Hf3Se2Te4 (P-3m1)

This crystal was built from Zr3Se2Te4 (P-3m1; itself made from ZrTe2 by substitution) by replacing Zr by Hf.

rVV10: plane-wave DFT (our DFT code), gave the structure
HSE06+D3(BJ): hybrid DFT (our DFT code), relaxed for itself
HSEsol+SOC: hybrid DFT (our DFT code), at the rVV10 geometry
r2SCAN+D3(BJ): meta-GGA DFT (our DFT code), relaxed for itself

Computing times, on virtual CPUs of a shared AMD EPYC server
Method | k-points | One run
rVV10 (our DFT code) | 9×9×2 | 36 s on 1 CPU
r2SCAN+D3(BJ) (our DFT code) | 9×9×2 | 41 s on 1 CPU
HSEsol+SOC (our DFT code) | 9×9×2 | 3.6 min on 16 CPUs
HSE06+D3(BJ) (our DFT code) | 9×9×2 | 48 s on 8 CPUs
HSE06+D3(BJ) (VASP) | 8×8×2 | not given
One run is the wall time to compute the 9-atom cell from scratch, at fixed geometry with those k-points, plus any analysis of its bands, orbitals and charges, which differs between methods. HSE06+D3(BJ) (VASP) takes its exact exchange from every second k-point along each axis.

HSE06+D3(BJ) (our DFT code): In tests on layered crystals, this functional made a layer's own lattice about 1% too small, and put the layers about 3% too close. HSE06+D3(BJ) tends to make a metal's bands too wide and its moments too large, so a GGA is often nearer to measurement. HSEsol+SOC tends to make a metal's bands too wide and its moments too large, so a GGA is often nearer to measurement. HSEsol is HSE06's screened hybrid on PBEsol in place of PBE. The density of states is a broadened average over interpolated bands, and can be 20% or more from the value at the Fermi level itself. The geometry comes from the rVV10 functional, which tends to make lattice constants too large, by up to about 3%.

The crystal is trigonal (P-3m1). Its primitive cell in extended XYZ format, in Å:
9
Lattice="-1.9624 3.3989 0 -1.9624 -3.3989 0 0 0 19.8276" pbc="T T T"
Se -1.962 -1.133 1.534
Se -1.962 1.133 18.294
Hf 0 0 0
Hf 0 0 6.483
Hf 0 0 13.345
Te -1.962 1.133 4.668
Te -1.962 1.133 11.527
Te -1.962 -1.133 8.301
Te -1.962 -1.133 15.16

Property | rVV10 | HSE06+D3(BJ) | HSEsol+SOC | r2SCAN+D3(BJ)
Formation energy (eV/atom) | −0.918 | −1.156 | n/a | −1.159
Volume per atom (Å³) | 29.39 | 26.59 | n/a | 28.83
Bulk modulus (GPa) | 31 | n/a | n/a | 28
Density of states at E_F (states/eV per atom) | 0.28 | 0.19 | 0.19 | 0.21
Shear modulus (GPa) | 20 | n/a | n/a | 21
Highest phonon at Γ (cm⁻¹) | 196 | 224 | n/a | 209

It has no band gap in rVV10, and the states at the Fermi level are mainly Hf d and Te p. It has none in HSEsol+SOC or HSE06+D3(BJ) either.

At 0 K, rVV10 finds no imaginary vibration at the zone centre, though local-orbital optB88-vdW in the program CP2K finds a vibration that is very soft or unstable.